Relaxed structures: NiB

Films of NiB were cut with (001), (010) or (110) faces. Each has the bulk's composition, and bare surfaces. The in-plane lattice was held at the bulk's, and all atoms relaxed.

The (001) surface of NiB (Pnma), 11.8 Å film, relaxed in r2SCAN (VASP):
24
Lattice="5.4566 0 0 0 2.9568 0 0 0 23.7287" pbc="T T F"
Ni 1.138 0.739 6.629
B 2.511 2.218 6.597
B 3.173 0.739 6.858
Ni 4.422 2.218 7.435
B 0.173 0.739 8.425
Ni 1.688 2.218 8.545
Ni 3.696 0.739 9.404
B 5.224 2.218 9.357
Ni 0.909 0.739 10.43
B 2.51 2.218 10.404
B 2.856 0.739 11.332
Ni 4.44 2.218 11.357
B 0.128 0.739 12.396
Ni 1.711 2.218 12.371
Ni 3.637 0.739 13.299
B 5.239 2.218 13.325
Ni 0.967 0.739 14.325
B 2.496 2.218 14.372
Ni 4.416 2.218 15.184
B 2.901 0.739 15.303
Ni 1.694 2.218 16.294
B 0.444 0.739 16.87
Ni 3.866 0.739 17.1
B 5.239 2.218 17.131

The (001) surface of NiB (Pnma), 11.8 Å film, relaxed in PBEsol (VASP):
24
Lattice="5.4241 0 0 0 2.9599 0 0 0 23.7287" pbc="T T F"
Ni 1.106 0.74 6.637
B 2.478 2.22 6.605
B 3.119 0.74 6.969
Ni 4.394 2.22 7.455
B 0.173 0.74 8.438
Ni 1.694 2.22 8.544
Ni 3.671 0.74 9.398
B 5.203 2.22 9.368
Ni 0.922 0.74 10.432
B 2.506 2.22 10.409
B 2.855 0.74 11.339
Ni 4.424 2.22 11.352
B 0.143 0.74 12.39
Ni 1.712 2.22 12.376
Ni 3.634 0.74 13.297
B 5.218 2.22 13.32
Ni 0.959 0.74 14.331
B 2.491 2.22 14.36
Ni 4.406 2.22 15.185
B 2.885 0.74 15.291
Ni 1.682 2.22 16.274
B 0.407 0.74 16.76
Ni 3.818 0.74 17.092
B 5.19 2.22 17.124

The (010) surface of NiB (Pnma), 8.9 Å film, relaxed in r2SCAN (VASP):
24
Lattice="3.9294 0 0 0 5.4566 0 0 0 20.3987" pbc="T T F"
Ni 2.388 1.733 6.624
B 0.52 2.526 6.566
Ni 3.506 4.461 6.624
B 1.444 5.254 6.566
B 2.448 0.178 7.964
Ni 0.442 0.958 8.012
B 3.446 2.906 7.964
Ni 1.523 3.687 8.012
Ni 2.421 1.752 9.48
B 0.451 2.551 9.453
Ni 3.473 4.481 9.48
B 1.513 5.28 9.453
B 2.416 0.177 10.945
Ni 0.456 0.976 10.919
B 3.478 2.905 10.945
Ni 1.509 3.704 10.919
Ni 2.407 1.77 12.387
B 0.483 2.55 12.435
Ni 3.487 4.498 12.387
B 1.482 5.279 12.435
B 2.485 0.202 13.832
Ni 0.423 0.996 13.774
B 3.409 2.931 13.832
Ni 1.541 3.724 13.774

The (010) surface of NiB (Pnma), 8.9 Å film, relaxed in PBEsol (VASP):
24
Lattice="3.9222 0 0 0 5.4241 0 0 0 20.3987" pbc="T T F"
Ni 2.395 1.727 6.613
B 0.52 2.515 6.556
Ni 3.488 4.439 6.613
B 1.441 5.227 6.556
B 2.444 0.18 7.961
Ni 0.445 0.956 8.008
B 3.44 2.892 7.961
Ni 1.516 3.668 8.008
Ni 2.418 1.742 9.477
B 0.454 2.537 9.453
Ni 3.466 4.454 9.477
B 1.507 5.249 9.453
B 2.415 0.175 10.946
Ni 0.457 0.97 10.922
B 3.469 2.887 10.946
Ni 1.505 3.682 10.922
Ni 2.406 1.756 12.391
B 0.482 2.532 12.437
Ni 3.477 4.468 12.391
B 1.479 5.244 12.437
B 2.481 0.197 13.843
Ni 0.434 0.985 13.786
B 3.402 2.909 13.843
Ni 1.527 3.697 13.786

The (110) surface of NiB (Pnma), 7.8 Å film, relaxed in r2SCAN (VASP):
24
Lattice="6.2062 0 0 0 3.9294 0 0 0 20.6172" pbc="T T F"
B 2.091 0.571 6.834
Ni 2.646 2.438 7.149
Ni 0.303 1.478 7.322
B 0.901 3.412 7.385
B 4.486 1.498 7.709
Ni 5.146 3.442 8.065
Ni 2.889 0.462 8.696
B 0.72 0.436 9.008
B 3.536 2.454 8.968
Ni 1.43 2.432 9.501
Ni 5.224 1.482 9.766
B 5.93 3.473 10.153
B 3.179 1.508 10.464
Ni 3.885 3.447 10.851
Ni 1.473 0.467 11.116
B 5.573 0.489 11.649
B 2.183 2.401 11.609
Ni 0.014 2.427 11.921
Ni 3.963 1.477 12.552
B 4.623 3.463 12.908
B 2.002 1.447 13.232
Ni 2.6 3.442 13.295
Ni 0.257 0.473 13.468
B 0.812 2.536 13.783

The (110) surface of NiB (Pnma), 7.8 Å film, relaxed in PBEsol (VASP):
24
Lattice="6.1791 0 0 0 3.9222 0 0 0 20.6172" pbc="T T F"
B 2.129 0.577 6.841
Ni 2.673 2.449 7.152
Ni 0.328 1.476 7.322
B 0.925 3.41 7.393
B 4.469 1.484 7.695
Ni 5.132 3.432 8.056
Ni 2.884 0.461 8.721
B 0.728 0.438 9.009
B 3.533 2.45 8.981
Ni 1.429 2.424 9.5
Ni 5.204 1.473 9.749
B 5.896 3.46 10.138
B 3.173 1.499 10.479
Ni 3.865 3.434 10.868
Ni 1.461 0.463 11.117
B 5.537 0.489 11.636
B 2.162 2.4 11.608
Ni 0.007 2.422 11.896
Ni 3.937 1.471 12.562
B 4.6 3.445 12.922
B 1.966 1.449 13.224
Ni 2.562 3.437 13.295
Ni 0.217 0.488 13.465
B 0.761 2.538 13.776
